Zn2SnSiAsP3 (P1)

Zn2SnSiAsP3 was built from Zn2SnSiAs4 (I-4) by replacing 75% of the As by P in an ordered pattern.

How was it computed?
The geometry is from HSE06 (our DFT code, 420 eV cutoff). Single-point runs followed with PBEsol+U (VASP; U = 7.5 eV on Zn d). Values from r2SCAN (our DFT code) follow a separate relaxation.

Computing times, on virtual CPUs of a shared Intel Xeon server
Method | k-points | One run
HSE06 (our DFT code) | 3×3×3 | 2.2 min on 1 CPU
r2SCAN (our DFT code) | 6×6×6 | 4.6 min on 1 CPU
PBEsol+U (VASP) | 6×6×6 | not given
One run is the wall time to compute the 8-atom cell from scratch, at fixed geometry with those k-points, plus any analysis of its bands, orbitals and charges, which differs between methods. Semilocal runs correct the energies, forces and stresses of HSE06 (our DFT code) for a coarse k-mesh, and a single run's time leaves them out.

The formation energy's elemental references include orthorhombic P. The HSE06 k-mesh is coarse, which can put its gap about 0.05 eV off.

Where are the atoms?
The crystal is triclinic (P1). Its primitive cell in JSON:
{"lattice_angstrom": [[-2.8103, 2.801, 5.5207], [2.7907, -2.7853, 5.503], [2.8042, 2.7792, -5.5129]], "species": ["Si", "Zn", "Zn", "P", "P", "P", "As", "Sn"], "fractional": [[0.7588, 0.2472, 0.5023], [0.9883, 0.9874, 0.9846], [0.2471, 0.7624, 0.5035], [0.6399, 0.1204, 0.0259], [0.8837, 0.9043, 0.5216], [0.0985, 0.6135, 0.9782], [0.3795, 0.3613, 0.4746], [0.5041, 0.5035, 0.0093]]}

What is known of its stability?
At 0 K, HSE06 finds no imaginary vibration at the zone centre. Its HSE06 energy of mixing from Zn2SnSiAs4 and Zn2SnSiP4 in the I-4 structure is +4 meV/atom.

What does the calculation predict?
Method | Band gap (eV) | Formation energy (eV/atom) | Volume per atom (Å³) | Harmonic-mean electron mass (m_e)
HSE06 | 1.89 | −0.303 | 21.51 | n/a
r2SCAN | 1.37 | −0.311 | 21.32 | 0.399
PBEsol+U | 1.18 | n/a | n/a | n/a

In HSE06 the gap is indirect.